Relaxed structures: Pt5Ni3Ge2Si6

A uniaxial stress strained Pt5Ni3Ge2Si6 along [100]. Positive strain is tensile. Indices refer to the conventional cell of the ordered crystal (Pm). The atoms and the rest of the lattice relaxed, so that the only stress is the imposed one.

Pt5Ni3Ge2Si6 (Pm), +0.75% uniaxial strain along [100], relaxed in PBE:
{"group": "Pm", "cell": {"a": 8.123, "b": 3.558, "c": 8.16, "beta": 94.46}, "sites": [["Ge", "1b", 0.2024, 0.5, 0.6306], ["Ge", "1b", 0.6179, 0.5, 0.7124], ["Ni", "1a", 0.5938, 0, 0.9145], ["Ni", "1b", 0.0986, 0.5, 0.9064], ["Ni", "1b", 0.598, 0.5, 0.3952], ["Pt", "1a", 0.0923, 0, 0.392], ["Pt", "1a", 0.4159, 0, 0.5934], ["Pt", "1a", 0.8992, 0, 0.0864], ["Pt", "1b", 0.4026, 0.5, 0.0954], ["Pt", "1b", 0.8979, 0.5, 0.5949], ["Si", "1a", 0.2997, 0, 0.8866], ["Si", "1a", 0.3906, 0, 0.3005], ["Si", "1a", 0.7861, 0, 0.3793], ["Si", "1a", 0.8887, 0, 0.7987], ["Si", "1b", 0.1183, 0.5, 0.1917], ["Si", "1b", 0.6982, 0.5, 0.122]]}

Pt5Ni3Ge2Si6 (Pm), +1.5% uniaxial strain along [100], relaxed in PBE:
{"group": "Pm", "cell": {"a": 8.121, "b": 3.542, "c": 8.221, "beta": 94.47}, "sites": [["Ge", "1b", 0.2019, 0.5, 0.6313], ["Ge", "1b", 0.6179, 0.5, 0.7121], ["Ni", "1a", 0.594, 0, 0.9143], ["Ni", "1b", 0.0989, 0.5, 0.9065], ["Ni", "1b", 0.598, 0.5, 0.3949], ["Pt", "1a", 0.0922, 0, 0.3913], ["Pt", "1a", 0.4155, 0, 0.5925], ["Pt", "1a", 0.8994, 0, 0.0861], ["Pt", "1b", 0.4026, 0.5, 0.0955], ["Pt", "1b", 0.8977, 0.5, 0.5952], ["Si", "1a", 0.3002, 0, 0.8863], ["Si", "1a", 0.3904, 0, 0.3011], ["Si", "1a", 0.7867, 0, 0.3791], ["Si", "1a", 0.888, 0, 0.7997], ["Si", "1b", 0.1184, 0.5, 0.191], ["Si", "1b", 0.698, 0.5, 0.123]]}

Pt5Ni3Ge2Si6 (Pm), +2.25% uniaxial strain along [100], relaxed in PBE:
{"group": "Pm", "cell": {"a": 8.12, "b": 3.525, "c": 8.282, "beta": 94.48}, "sites": [["Ge", "1b", 0.2014, 0.5, 0.6323], ["Ge", "1b", 0.618, 0.5, 0.7118], ["Ni", "1a", 0.5942, 0, 0.9141], ["Ni", "1b", 0.0991, 0.5, 0.9067], ["Ni", "1b", 0.5979, 0.5, 0.3946], ["Pt", "1a", 0.0922, 0, 0.3906], ["Pt", "1a", 0.4151, 0, 0.5915], ["Pt", "1a", 0.8996, 0, 0.0858], ["Pt", "1b", 0.4026, 0.5, 0.0956], ["Pt", "1b", 0.8976, 0.5, 0.5955], ["Si", "1a", 0.3009, 0, 0.886], ["Si", "1a", 0.3902, 0, 0.3016], ["Si", "1a", 0.7873, 0, 0.3789], ["Si", "1a", 0.8874, 0, 0.8006], ["Si", "1b", 0.1186, 0.5, 0.1903], ["Si", "1b", 0.6979, 0.5, 0.1242]]}

Pt5Ni3Ge2Si6 (Pm), +2.25% uniaxial strain along [100], other dimensions held, relaxed in PBE:
{"group": "Pm", "cell": {"a": 8.126, "b": 3.574, "c": 8.282, "beta": 94.53}, "sites": [["Ge", "1b", 0.2024, 0.5, 0.631], ["Ge", "1b", 0.6168, 0.5, 0.7115], ["Ni", "1a", 0.5932, 0, 0.9132], ["Ni", "1b", 0.0997, 0.5, 0.9069], ["Ni", "1b", 0.5993, 0.5, 0.3945], ["Pt", "1a", 0.0916, 0, 0.39], ["Pt", "1a", 0.4146, 0, 0.5916], ["Pt", "1a", 0.8983, 0, 0.0853], ["Pt", "1b", 0.4025, 0.5, 0.0968], ["Pt", "1b", 0.898, 0.5, 0.5967], ["Si", "1a", 0.3005, 0, 0.8877], ["Si", "1a", 0.3911, 0, 0.3011], ["Si", "1a", 0.7873, 0, 0.3802], ["Si", "1a", 0.8889, 0, 0.7998], ["Si", "1b", 0.1172, 0.5, 0.191], ["Si", "1b", 0.6983, 0.5, 0.1227]]}
